Relaxed structures: WMo3S8

In WMo3S8, one Mo atom in 6 (site 2 of 2) was replaced by Cr or Nb. All runs used one cell of 24 atoms, in which the atoms and the lattice relaxed.

WMo3S8 (Cm), relaxed in r2SCAN+D3(BJ) (VASP):
{"group": "Cm", "cell": {"a": 6.339, "b": 24.675, "c": 3.169, "beta": 120.0}, "sites": [["Mo", "2a", 0.3323, 0.5, 0.3323], ["Mo", "4b", 0.1667, 0.25, 0.6666], ["S", "4b", 0.1662, 0.4369, 0.6663], ["S", "4b", 0.1671, 0.0631, 0.6672], ["S", "4b", 0.3333, 0.313, 0.3332], ["S", "4b", 0.3334, 0.187, 0.3333], ["W", "2a", 0.3345, 0, 0.3345]]}

Cr substituting for Mo (site 2 of 2) in WMo3S8 (Cm), 1 in 6, relaxed in r2SCAN+D3(BJ) (VASP):
24
Lattice="0 -6.312 0 5.4651 -3.156 0 2.7325 1.578 12.3072" pbc="T T T"
W 3.64 -6.309 0
Cr 0.918 -4.734 0
W 3.64 -3.159 0
Mo 0.914 -1.578 0
S 4.609 -7.89 1.515
S 1.797 -6.262 1.516
S 1.797 -3.206 1.516
S 4.554 -4.734 1.563
S 6.376 -7.89 4.598
S 3.641 -6.313 4.595
S 6.377 -4.733 4.595
S 3.642 -3.154 4.594
Mo 4.553 -4.734 6.151
Mo 1.821 -3.156 6.154
Mo 4.553 -1.578 6.153
Mo 1.821 0 6.156
S 6.374 -7.888 7.713
S 3.645 -6.311 7.712
S 6.374 -4.735 7.712
S 3.643 -3.156 7.709
S 7.286 -3.156 10.744
S 7.341 -6.312 10.792
S 4.529 -4.684 10.791
S 4.529 -1.628 10.791

Cr substituting for Mo (site 2 of 2) in WMo3S8 (Cm), 1 in 6, relaxed in PBE+D3(BJ) (VASP) (doubtful: it relaxed to a cell whose proportions differ from the given one's by over 8%):
24
Lattice="0 -6.2731 0 5.4311 -3.1366 0 2.7155 1.5683 12.0606" pbc="T T T"
W 3.619 -6.268 0
Cr 0.911 -4.705 0
W 3.619 -3.142 0
Mo 0.905 -1.568 0
S 4.585 -7.841 1.528
S 1.781 -6.221 1.528
S 1.781 -3.189 1.528
S 4.528 -4.705 1.579
S 6.337 -7.842 4.464
S 3.618 -6.275 4.46
S 6.339 -4.704 4.46
S 3.619 -3.135 4.459
Mo 4.525 -4.705 6.027
Mo 1.81 -3.137 6.031
Mo 4.525 -1.568 6.03
Mo 1.81 0 6.034
S 6.334 -7.84 7.602
S 3.623 -6.272 7.6
S 6.333 -4.707 7.6
S 3.621 -3.137 7.596
S 7.301 -6.273 10.533
S 4.497 -4.653 10.533
S 7.243 -3.137 10.482
S 4.497 -1.62 10.533

Nb substituting for Mo (site 2 of 2) in WMo3S8 (Cm), 1 in 6, relaxed in r2SCAN+D3(BJ) (VASP):
24
Lattice="0 -6.3917 0 5.5373 -3.1959 0 2.7686 1.5979 12.1901" pbc="T T T"
W 3.684 -6.396 0
Nb 0.928 -4.794 0
W 3.684 -3.191 0
Mo 0.933 -1.598 0
S 4.611 -4.794 1.531
S 4.586 -7.99 1.554
S 1.862 -6.414 1.557
S 1.862 -3.174 1.557
S 6.46 -7.99 4.552
S 3.691 -6.392 4.552
S 6.46 -4.794 4.552
S 3.691 -3.195 4.552
Mo 4.614 -4.794 6.095
Mo 1.846 -3.196 6.095
Mo 4.614 -1.598 6.095
Mo 1.846 0 6.096
S 6.46 -7.989 7.638
S 3.692 -6.392 7.639
S 6.46 -4.794 7.638
S 3.691 -3.196 7.638
S 7.355 -6.392 10.636
S 4.631 -4.816 10.633
S 4.631 -1.576 10.633
S 7.38 -3.196 10.659

Nb substituting for Mo (site 2 of 2) in WMo3S8 (Cm), 1 in 6, relaxed in PBE+D3(BJ) (VASP) (doubtful: it relaxed to a cell whose proportions differ from the given one's by over 8%):
24
Lattice="0 -6.3507 0 5.5016 -3.1753 0 2.7508 1.5877 11.9497" pbc="T T T"
W 3.66 -6.356 0
Nb 0.921 -4.763 0
W 3.66 -3.171 0
Mo 0.927 -1.588 0
S 4.584 -4.763 1.545
S 4.559 -7.938 1.568
S 1.847 -6.373 1.57
S 1.847 -3.154 1.57
S 6.418 -7.939 4.421
S 3.667 -6.351 4.421
S 6.419 -4.763 4.42
S 3.667 -3.175 4.42
Mo 4.585 -4.763 5.974
Mo 1.834 -3.175 5.975
Mo 4.585 -1.587 5.975
Mo 1.834 0 5.976
S 6.418 -7.938 7.529
S 3.668 -6.35 7.529
S 6.418 -4.764 7.529
S 3.668 -3.176 7.528
S 7.31 -6.351 10.381
S 4.598 -4.785 10.38
S 7.335 -3.175 10.405
S 4.598 -1.566 10.38
